Relaxed structures: In3AsSb2

In In3AsSb2, one In atom in 12 (site 3 of 4) was replaced by Mg, Si or Sn. All runs used one cell of 24 atoms, in which the atoms and the lattice relaxed.

In3AsSb2 (P-4m2), relaxed in r2SCAN (VASP):
{"group": "P-4m2", "cell": {"a": 4.542, "c": 19.162}, "sites": [["As", "2g", 0, 0.5, 0.4247], ["In", "1a", 0, 0, 0], ["In", "1c", 0.5, 0.5, 0.5], ["In", "2e", 0, 0, 0.3491], ["In", "2f", 0.5, 0.5, 0.1747], ["Sb", "2g", 0, 0.5, 0.0873], ["Sb", "2g", 0, 0.5, 0.7382]]}

In3AsSb2 (P-4m2), relaxed in PBEsol (VASP):
{"group": "P-4m2", "cell": {"a": 4.523, "c": 19.046}, "sites": [["As", "2g", 0, 0.5, 0.4246], ["In", "1a", 0, 0, 0], ["In", "1c", 0.5, 0.5, 0.5], ["In", "2e", 0, 0, 0.3489], ["In", "2f", 0.5, 0.5, 0.1746], ["Sb", "2g", 0, 0.5, 0.0873], ["Sb", "2g", 0, 0.5, 0.7384]]}

Mg substituting for In (site 3 of 4) in In3AsSb2 (P-4m2), 1 in 12, relaxed in r2SCAN (VASP):
24
Lattice="-4.5365 4.4706 0 -4.5365 -4.4706 0 4.5365 0 19.347" pbc="T T T"
In -4.536 0 0.009
In 0 0 0.003
Sb -6.807 0 1.675
Sb -2.266 0 1.675
In -2.268 -2.235 3.421
In -2.268 2.235 3.421
Sb -4.536 -2.285 5.06
Sb -4.536 2.285 5.06
In -4.536 0 6.796
Mg 0 0 6.881
As -6.804 0 8.19
As -2.269 0 8.19
In -2.268 -2.235 9.65
In -2.268 2.235 9.65
As 0 -2.221 11.12
As 0 2.221 11.12
In -4.536 0 12.56
In 0 0 12.592
Sb -2.277 0 14.27
Sb 2.277 0 14.27
In -2.268 -2.235 15.959
In -2.268 2.235 15.959
Sb 0 -2.233 17.643
Sb 0 2.233 17.643

Mg substituting for In (site 3 of 4) in In3AsSb2 (P-4m2), 1 in 12, relaxed in PBEsol (VASP):
24
Lattice="-4.5188 4.4467 0 -4.5188 -4.4467 0 4.5188 0 19.24" pbc="T T T"
In -4.519 0 0.009
In 0 0 0.005
Sb -6.78 0 1.663
Sb -2.258 0 1.663
In -2.259 -2.223 3.398
In -2.259 2.223 3.398
Sb -4.519 -2.277 5.026
Sb -4.519 2.277 5.026
In -4.519 0 6.743
Mg 0 0 6.85
As -6.768 0 8.143
As -2.269 0 8.143
In -2.259 -2.223 9.6
In -2.259 2.223 9.6
As 0 -2.206 11.06
As 0 2.206 11.06
In -4.519 0 12.493
In 0 0 12.534
Sb -2.27 0 14.194
Sb 2.27 0 14.194
In -2.259 -2.223 15.875
In -2.259 2.223 15.875
Sb 0 -2.222 17.545
Sb 0 2.222 17.545

Si substituting for In (site 3 of 4) in In3AsSb2 (P-4m2), 1 in 12, relaxed in r2SCAN (VASP):
24
Lattice="-4.5616 4.514 0 -4.5616 -4.514 0 4.5616 0 18.8735" pbc="T T T"
In 0 0 0.117
Sb -6.788 0 1.729
Sb -2.335 0 1.729
In -2.281 -2.257 3.41
In -2.281 2.257 3.41
Sb -4.562 -2.384 5.089
Sb -4.562 2.384 5.089
Si 0 0 6.627
In -4.562 0 6.685
As -7.015 0 7.854
As -2.108 0 7.854
In -2.281 -2.257 9.336
In -2.281 2.257 9.336
As 0 -2.305 10.754
As 0 2.305 10.754
In 0 0 12.169
In -4.562 0 12.276
Sb -2.25 0 13.887
Sb 2.25 0 13.887
In -2.281 -2.257 15.571
In -2.281 2.257 15.571
Sb 0 -2.294 17.244
Sb 0 2.294 17.244
In 0 0 18.862

Si substituting for In (site 3 of 4) in In3AsSb2 (P-4m2), 1 in 12, relaxed in PBEsol (VASP):
24
Lattice="-4.5426 4.4934 0 -4.5426 -4.4934 0 4.5426 0 18.7629" pbc="T T T"
In 0 0 0.123
Sb -6.755 0 1.714
Sb -2.33 0 1.714
In -2.271 -2.247 3.385
In -2.271 2.247 3.385
Sb -4.543 -2.37 5.053
Sb -4.543 2.37 5.053
In -4.543 0 6.641
Si 0 0 6.584
As -6.98 0 7.81
As -2.105 0 7.81
In -2.271 -2.247 9.286
In -2.271 2.247 9.286
As 0 -2.298 10.695
As 0 2.298 10.695
In 0 0 12.096
In -4.543 0 12.217
Sb -2.236 0 13.809
Sb 2.236 0 13.809
In -2.271 -2.247 15.482
In -2.271 2.247 15.482
Sb 0 -2.289 17.141
Sb 0 2.289 17.141
In 0 0 18.742

Sn substituting for In (site 3 of 4) in In3AsSb2 (P-4m2), 1 in 12, relaxed in r2SCAN (VASP):
24
Lattice="-4.5758 4.5536 0 -4.5758 -4.5536 0 4.5758 0 19.1756" pbc="T T T"
Sb -6.858 0 1.659
Sb -2.294 0 1.659
In -2.288 -2.277 3.323
In -2.288 2.277 3.323
Sb -4.576 -2.26 5.004
Sb -4.576 2.26 5.004
In -4.576 0 6.725
Sn 0 0 6.72
As -6.842 0 8.157
As -2.31 0 8.157
In -2.288 -2.277 9.618
In -2.288 2.277 9.618
As 0 -2.279 11.039
As 0 2.279 11.039
In -4.576 0 12.495
In 0 0 12.491
Sb -2.287 0 14.154
Sb 2.287 0 14.154
In -2.288 -2.277 15.821
In -2.288 2.277 15.821
Sb 0 -2.28 17.492
Sb 0 2.28 17.492
In -4.576 0 19.163
In 0 0 19.154

Sn substituting for In (site 3 of 4) in In3AsSb2 (P-4m2), 1 in 12, relaxed in PBEsol (VASP):
24
Lattice="-4.5532 4.5343 0 -4.5532 -4.5343 0 4.5532 0 19.0658" pbc="T T T"
Sb -6.822 0 1.649
Sb -2.285 0 1.649
In -2.277 -2.267 3.301
In -2.277 2.267 3.301
Sb -4.553 -2.249 4.972
Sb -4.553 2.249 4.972
In -4.553 0 6.685
Sn 0 0 6.673
As -6.814 0 8.109
As -2.292 0 8.109
In -2.277 -2.267 9.563
In -2.277 2.267 9.563
As 0 -2.273 10.98
As 0 2.273 10.98
In -4.553 0 12.431
In 0 0 12.419
Sb -2.273 0 14.076
Sb 2.273 0 14.076
In -2.277 -2.267 15.732
In -2.277 2.267 15.732
Sb 0 -2.271 17.393
Sb 0 2.271 17.393
In 0 0 19.041
In -4.553 0 19.057
